Relaxed structures: InBNSb

Hydrostatic pressure was applied to InBNSb. The atoms and the lattice relaxed at each pressure.

InBNSb (Cm), unstable to distortion according to a learned potential, relaxed in PBE+D3(BJ) (VASP):
{"group": "Cm", "cell": {"a": 4.433, "b": 5.804, "c": 5.996, "beta": 109.58}, "sites": [["B", "2a", 0.3953, 0, 0.5716], ["In", "2a", 0.1127, 0.5, 0.2574], ["N", "2a", 0.0898, 0, 0.561], ["Sb", "2a", 0.4022, 0.5, 0.86]]}

InBNSb (Cm), at 0.5 GPa, relaxed in PBE+D3(BJ) (VASP):
{"group": "Cm", "cell": {"a": 4.432, "b": 5.718, "c": 5.987, "beta": 109.66}, "sites": [["B", "2a", 0.3953, 0, 0.5706], ["In", "2a", 0.1126, 0.5, 0.2574], ["N", "2a", 0.0898, 0, 0.5608], ["Sb", "2a", 0.4023, 0.5, 0.8612]]}

InBNSb (Cm), at 1 GPa, relaxed in PBE+D3(BJ) (VASP):
{"group": "Cm", "cell": {"a": 4.43, "b": 5.652, "c": 5.977, "beta": 109.75}, "sites": [["B", "2a", 0.3952, 0, 0.5698], ["In", "2a", 0.1124, 0.5, 0.2573], ["N", "2a", 0.0899, 0, 0.5607], ["Sb", "2a", 0.4025, 0.5, 0.8623]]}

InBNSb (Cm), at 1.5 GPa, relaxed in PBE+D3(BJ) (VASP):
{"group": "Cm", "cell": {"a": 4.428, "b": 5.598, "c": 5.966, "beta": 109.84}, "sites": [["B", "2a", 0.3953, 0, 0.5691], ["In", "2a", 0.1121, 0.5, 0.2571], ["N", "2a", 0.09, 0, 0.5607], ["Sb", "2a", 0.4027, 0.5, 0.8632]]}
